BaCaLa2Rh (P4/mmm)

This crystal was built from BaCaLa2Ir (P4/mmm) by replacing Ir by Rh.

Structure relaxed by r2SCAN in our DFT code. Relaxed separately: PBEsol (our DFT code).

Computing times, on virtual CPUs of a shared AMD EPYC server
Method | k-points | One run
r2SCAN (our DFT code) | 7×7×6 | 46 s on 1 CPU
PBEsol (our DFT code) | 7×7×6 | 29 s on 1 CPU
LAK (VASP) | 7×7×6 | not given
mBEEF (VASP) | 7×7×6 | not given
HSE06 (our DFT code) | 6×6×5 | 61 s on 4 CPUs
One run is the wall time to compute the 5-atom cell from scratch, at fixed geometry with those k-points, plus any analysis of its bands, orbitals and charges, which differs between methods.

The plasma energy is the unscreened one, from the bands' slopes on the Fermi surface, which was sampled on a fine grid of its own, and not on the k-mesh. It is not the plasmon's energy, which is shifted by transitions between bands. Among metals that have been measured, Drude fits to optical data mostly come within 10% of such values for simple and noble metals. They are up to about 40% lower for transition metals and their compounds, and lower still for strongly correlated ones. The mean over directions is a root mean square. The product ρλ of resistivity and mean free path follows from the Fermi surface alone, which was sampled on a fine grid of its own, and not on the k-mesh. It assumes one mean free path λ for all electrons, and gives neither ρ nor λ by itself. The smaller it is, the less resistivity a thin film's or wire's surfaces add. As a guide to real films it is rough: among metals that have been measured, fits to resistivity against thickness match it for some, and are larger for most, at times tenfold. The mean over directions is a harmonic one.

Method | Formation energy (eV/atom) | Volume per atom (Å³) | Drude plasma energy (mean over directions), in eV | Resistivity times mean free path, ρλ (mean over directions), in 10⁻¹⁶ Ω m²
r2SCAN | −0.313 | 38.59 | 2.56 | 25.8
PBEsol | −0.234 | 36.59 | 2.69 | 21.1

It has no band gap in r2SCAN. It has none in HSE06 either. LDA in the program GPAW has no result, as it didn't converge within the allowed steps.

At 0 K, PBEsol finds an imaginary vibration in a supercell of 40 atoms, which may only come from too few k-points, though local-orbital optB88-vdW in the program SIESTA finds no imaginary vibration at the zone centre.

The crystal is tetragonal (P4/mmm). Its primitive cell in fractional coordinates:
a, b, c = 5.638, 5.638, 6.071 Å; α, β, γ = 90°, 90°, 90°
Ca 0.5 0.5 0
Ba 0 0 0
La 0 0.5 0.5
La 0.5 0 0.5
Rh 0.5 0.5 0.5